Relaxed structures: LiInIr4O8

Biaxial strain was applied to LiInIr4O8 in the (001) plane. Positive strain is tensile. The atoms and the rest of the lattice relaxed, so that the only stress is the imposed one.

LiInIr4O8 (F-43m), relaxed in PBE (VASP):
{"group": "F-43m", "cell": {"a": 8.905}, "sites": [["In", "4a", 0, 0, 0], ["Ir", "16e", 0.1231, 0.1231, 0.3769], ["Li", "4d", 0.25, 0.25, 0.75], ["O", "16e", 0.1092, 0.1092, 0.6092], ["O", "16e", 0.1432, 0.1432, 0.1432]]}

LiInIr4O8 (F-43m), -2% biaxial strain in the (001) plane, relaxed in PBE (VASP):
{"group": "I-4m2", "cell": {"a": 6.171, "c": 9.119}, "sites": [["In", "2a", 0, 0, 0], ["Ir", "8i", 0, 0.2459, 0.6233], ["Li", "2c", 0, 0.5, 0.25], ["O", "8i", 0, 0.2265, 0.3961], ["O", "8i", 0, 0.2795, 0.8523]]}

LiInIr4O8 (F-43m), -1% biaxial strain in the (001) plane, relaxed in PBE (VASP):
{"group": "I-4m2", "cell": {"a": 6.234, "c": 9.011}, "sites": [["In", "2a", 0, 0, 0], ["Ir", "8i", 0, 0.246, 0.6232], ["Li", "2c", 0, 0.5, 0.25], ["O", "8i", 0, 0.2224, 0.3935], ["O", "8i", 0, 0.283, 0.8546]]}

LiInIr4O8 (F-43m), +1% biaxial strain in the (001) plane, relaxed in PBE (VASP):
{"group": "I-4m2", "cell": {"a": 6.36, "c": 8.795}, "sites": [["In", "2a", 0, 0, 0], ["Ir", "8i", 0, 0.2462, 0.3771], ["Li", "2d", 0, 0.5, 0.75], ["O", "8i", 0, 0.2144, 0.6119], ["O", "8i", 0, 0.2898, 0.1409]]}

LiInIr4O8 (F-43m), +2% biaxial strain in the (001) plane, relaxed in PBE (VASP):
{"group": "I-4m2", "cell": {"a": 6.423, "c": 8.686}, "sites": [["In", "2a", 0, 0, 0], ["Ir", "8i", 0, 0.2463, 0.6228], ["Li", "2c", 0, 0.5, 0.25], ["O", "8i", 0, 0.2105, 0.3854], ["O", "8i", 0, 0.2933, 0.8613]]}

LiInIr4O8 (F-43m), +2% biaxial strain in the (001) plane, other dimensions held, relaxed in PBE (VASP):
{"group": "I-4m2", "cell": {"a": 6.423, "c": 8.905}, "sites": [["In", "2a", 0, 0, 0], ["Ir", "8i", 0, 0.2463, 0.623], ["Li", "2c", 0, 0.5, 0.25], ["O", "8i", 0, 0.2112, 0.3903], ["O", "8i", 0, 0.293, 0.8568]]}
